In3GaNAs3 (R3m)

In3GaNAs3 was modelled from In3GaPAs3 (R3m; itself made from InAs by substitution) by replacing P by N.

The geometry is from PBE (VASP, 520 eV cutoff) under symmetry constraints. Values from the machine-learned potential PET-OMat-S follow a separate relaxation.

Computing times, on virtual CPUs of a shared server
Method | k-points | One run
PBE (VASP) | 9×9×9 | 3.8 min on 4 CPUs
revTPSS (VASP) | 9×9×9 | 4.5 min on 6 CPUs
PET-OMat-S | n/a | under 1 s on 1 CPU
One run is the wall time to compute the 8-atom cell from scratch, at fixed geometry with those k-points, plus any analysis of its bands, orbitals and charges, which differs between methods.

A machine-learned potential finds that this structure, once disturbed, distorts and gains at least 137 meV per atom. The density of states is a broadened average over interpolated bands, and can be 20% or more from the value at the Fermi level itself.

The crystal is trigonal (R3m). Its primitive cell in fractional coordinates:
a, b, c = 4.13, 4.13, 13.809 Å; α, β, γ = 81.4°, 90°, 60°
N 0.5022 0.9955 0.5067
Ga 0.1801 0.6398 0.5403
As 0.9981 0.0038 0.9943
As 0.7554 0.4891 0.2663
As 0.2412 0.5177 0.7235
In 0.6909 0.6183 0.0726
In 0.4491 0.1018 0.3474
In 0.933 0.134 0.799

At 0 K, PET-OMat-S finds it unstable, with imaginary vibration at the zone centre (down to 47i cm⁻¹). In PBE it is unstable against its elements.

Property | Method and value
Formation energy (eV/atom) | PBE gives 0.077, PET-OMat-S gives 0.067
Volume per atom (Å³) | PBE gives 25.12, PET-OMat-S gives 25.14
Density of states at E_F (states/eV per atom) | PBE gives 0.14

It has no band gap in PBE. Local-orbital BLYP in the program SIESTA disagrees on the volume per atom, giving 27.16 Å³.